Relaxed structures: CaMg8Al4

One point defect at a time was put into CaMg8Al4: Ca-on-Mg antisite (14-fold site); Ca-on-Al antisite; O interstitial. The perfect cell has 26 atoms. Its lattice was held, and the atoms relaxed.

A neutral Ca-on-Mg antisite (14-fold site) in CaMg8Al4 (C2/m), 26-atom cell, relaxed in r2SCAN:
26
Lattice="-4.9831 -4.9831 2.8112 -4.9831 4.9831 -2.8112 -4.9831 -4.9831 -8.4337" pbc="T T T"
Al -7.435 -2.574 -9.788
Mg -9.946 -2.071 -8.435
Mg -7.831 0.01 -8.369
Al -7.486 -2.484 -7.001
Mg -9.958 -6.465 -5.609
Mg -7.14 -4.955 -5.614
Mg -9.993 -3.49 -5.61
Mg -4.986 -2.839 -5.621
Mg -6.462 0 -5.622
Al -7.458 -7.397 -4.172
Al -7.504 -2.487 -4.247
Al -2.521 -2.496 -4.187
Mg -7.831 -0.01 -2.876
Mg -8.485 -4.983 -2.811
Ca -4.986 -4.983 -2.811
Mg -9.969 -2.144 -2.813
Mg -5.01 -1.494 -2.824
Mg -4.975 1.482 -2.824
Al -7.458 -2.569 -1.45
Al -2.502 -2.499 -1.432
Mg -7.14 -5.011 -0.008
Mg -4.962 -2.912 0.001
Ca -6.485 0 0
Mg -3.384 0 0
Ca -0.083 0 0
Al -2.452 -2.409 1.354

A neutral Ca-on-Mg antisite (14-fold site) in CaMg8Al4 (C2/m), 26-atom cell, relaxed in PBEsol:
26
Lattice="-4.9747 -4.9746 2.8085 -4.9747 4.9746 -2.8085 -4.9747 -4.9745 -8.4255" pbc="T T T"
Al -7.426 -2.561 -9.786
Mg -9.931 -2.07 -8.425
Mg -7.824 0.009 -8.371
Al -7.473 -2.479 -6.997
Mg -9.946 -6.457 -5.61
Mg -7.119 -4.948 -5.607
Mg -9.977 -3.479 -5.611
Mg -4.98 -2.834 -5.614
Mg -6.457 0 -5.617
Al -7.452 -7.393 -4.177
Al -7.493 -2.483 -4.24
Al -2.518 -2.492 -4.186
Mg -7.824 -0.009 -2.863
Mg -8.465 -4.975 -2.808
Ca -4.974 -4.975 -2.808
Mg -9.955 -2.14 -2.812
Mg -5.002 -1.495 -2.815
Mg -4.971 1.482 -2.816
Al -7.452 -2.556 -1.44
Al -2.499 -2.495 -1.429
Mg -7.119 -5.001 -0.01
Mg -4.956 -2.905 0
Ca -6.464 0 0
Mg -3.366 0 0
Ca -0.07 0 0
Al -2.451 -2.414 1.361

A neutral Ca-on-Al antisite in CaMg8Al4 (C2/m), 26-atom cell, relaxed in r2SCAN:
26
Lattice="-4.9831 -4.9831 2.8112 -4.9831 4.9831 -2.8112 -4.9831 -4.9831 -8.4337" pbc="T T T"
Mg -9.892 -2.171 -8.522
Mg -7.828 -0.088 -8.366
Al -7.475 -2.492 -7.028
Al -7.532 2.426 -6.88
Mg -10.065 -6.446 -5.728
Mg -7.121 -4.896 -5.691
Ca -9.925 0.039 -5.599
Mg -6.447 -0.027 -5.576
Mg -9.868 -3.52 -5.517
Mg -5.058 -2.812 -5.534
Ca -7.475 -7.475 -4.217
Al -7.483 -2.46 -4.199
Mg -4.938 1.466 -2.87
Mg -9.953 -2.12 -2.803
Mg -5.029 -1.466 -2.753
Mg -7.831 -0.002 -2.802
Mg -8.494 -4.869 -2.738
Al -7.475 -2.492 -1.406
Al -2.492 -2.492 -1.406
Mg -6.455 -0.114 -0.073
Mg -7.119 -4.981 -0.009
Mg -4.996 -2.864 -0.008
Mg -3.519 0.027 -0.047
Ca -0.041 -0.039 -0.023
Al -2.435 -2.426 1.258
Al -7.466 -2.523 1.388

A neutral Ca-on-Al antisite in CaMg8Al4 (C2/m), 26-atom cell, relaxed in PBEsol:
26
Lattice="-4.9747 -4.9746 2.8085 -4.9747 4.9746 -2.8085 -4.9747 -4.9745 -8.4255" pbc="T T T"
Mg -9.88 -2.157 -8.51
Mg -7.813 -0.081 -8.362
Al -7.462 -2.487 -7.021
Al -7.517 2.423 -6.884
Mg -10.038 -6.445 -5.714
Mg -7.111 -4.893 -5.68
Ca -9.908 0.039 -5.596
Mg -6.444 -0.027 -5.567
Mg -9.861 -3.504 -5.52
Mg -5.044 -2.817 -5.533
Ca -7.462 -7.462 -4.213
Al -7.472 -2.457 -4.196
Mg -4.93 1.468 -2.867
Mg -9.937 -2.112 -2.798
Mg -5.02 -1.468 -2.75
Mg -7.825 0 -2.799
Mg -8.473 -4.871 -2.739
Al -7.462 -2.487 -1.404
Al -2.487 -2.487 -1.404
Mg -6.451 -0.104 -0.069
Mg -3.506 0.027 -0.05
Mg -7.099 -4.974 -0.009
Mg -4.987 -2.862 -0.01
Ca -0.041 -0.039 -0.021
Al -2.432 -2.423 1.267
Al -7.452 -2.518 1.387

A neutral O interstitial in CaMg8Al4 (C2/m), 26-atom cell, relaxed in r2SCAN:
{"group": "C2/m", "cell": {"a": 11.443, "b": 9.966, "c": 11.245, "beta": 119.43}, "sites": [["Al", "4e", 0.25, 0.25, 0], ["Al", "4f", 0.25, 0.25, 0.5], ["Al", "8j", 0.2488, 0.2492, 0.7495], ["Ca", "4i", 0.0027, 0, 0.7633], ["Mg", "4g", 0, 0.2083, 0], ["Mg", "4h", 0, 0.214, 0.5], ["Mg", "4i", 0.1487, 0.5, 0.0735], ["Mg", "4i", 0.1497, 0.5, 0.5755], ["Mg", "4i", 0.2084, 0, 0.1045], ["Mg", "4i", 0.2128, 0, 0.6062], ["Mg", "8j", 0.0008, 0.3508, 0.2491], ["O", "2a", 0, 0, 0]]}

A neutral O interstitial in CaMg8Al4 (C2/m), 26-atom cell, relaxed in PBEsol:
27
Lattice="-4.9747 -4.9746 2.8085 -4.9747 4.9746 -2.8085 -4.9747 -4.9745 -8.4255" pbc="T T T"
Al -7.47 -2.474 -9.808
Mg -11.44 -4.965 -8.417
Mg -8.459 -4.965 -8.417
Mg -9.949 -2.109 -8.4
Mg -7.824 0 -8.404
Al -7.454 -7.449 -7
Al -7.462 -2.487 -6.999
Al -7.47 2.474 -6.999
Mg -9.949 -6.47 -5.6
Mg -7.1 -4.975 -5.595
Mg -9.949 -3.479 -5.59
Mg -4.975 -2.865 -5.599
Mg -6.465 -0.01 -5.581
Al -7.462 -7.462 -4.191
Al -7.454 -2.5 -4.19
Mg -8.459 -4.984 -2.773
Mg -9.949 -2.083 -2.79
Mg -4.975 -1.487 -2.779
Mg -7.868 0 -2.787
Mg -4.975 1.487 -2.794
Ca -4.975 -4.946 -2.636
Al -7.462 -2.487 -1.382
Al -2.487 -2.487 -1.382
Ca -9.949 -0.029 -0.128
Mg -7.057 -4.975 0.022
O -4.975 -4.975 0.022
Mg -4.975 -2.891 0.026
